Relaxed structures: Te

Hydrostatic pressure was applied to Te. The atoms and the lattice relaxed at each pressure.

Te (Pm-3m), at 1 GPa, relaxed in PBEsol (GPAW):
{"group": "Pm-3m", "cell": {"a": 3.127}, "sites": [["Te", "1a", 0, 0, 0]]}

Te (Pm-3m), at 1 GPa, relaxed in LDA (Quantum ESPRESSO):
{"group": "Pm-3m", "cell": {"a": 3.116}, "sites": [["Te", "1a", 0, 0, 0]]}

Te (Pm-3m), at 1 GPa, relaxed in r2SCAN (VASP):
{"group": "Pm-3m", "cell": {"a": 3.171}, "sites": [["Te", "1a", 0, 0, 0]]}

Te (Pm-3m), at 2 GPa, relaxed in PBEsol (GPAW):
{"group": "Pm-3m", "cell": {"a": 3.112}, "sites": [["Te", "1a", 0, 0, 0]]}

Te (Pm-3m), at 2 GPa, relaxed in LDA (Quantum ESPRESSO):
{"group": "Pm-3m", "cell": {"a": 3.101}, "sites": [["Te", "1a", 0, 0, 0]]}

Te (Pm-3m), at 2 GPa, relaxed in r2SCAN (VASP):
{"group": "Pm-3m", "cell": {"a": 3.154}, "sites": [["Te", "1a", 0, 0, 0]]}

Te (Pm-3m), at 4 GPa, relaxed in PBEsol (GPAW):
{"group": "Pm-3m", "cell": {"a": 3.083}, "sites": [["Te", "1a", 0, 0, 0]]}

Te (Pm-3m), at 4 GPa, relaxed in LDA (Quantum ESPRESSO):
{"group": "Pm-3m", "cell": {"a": 3.074}, "sites": [["Te", "1a", 0, 0, 0]]}

Te (Pm-3m), at 4 GPa, relaxed in r2SCAN (VASP):
{"group": "Pm-3m", "cell": {"a": 3.124}, "sites": [["Te", "1a", 0, 0, 0]]}
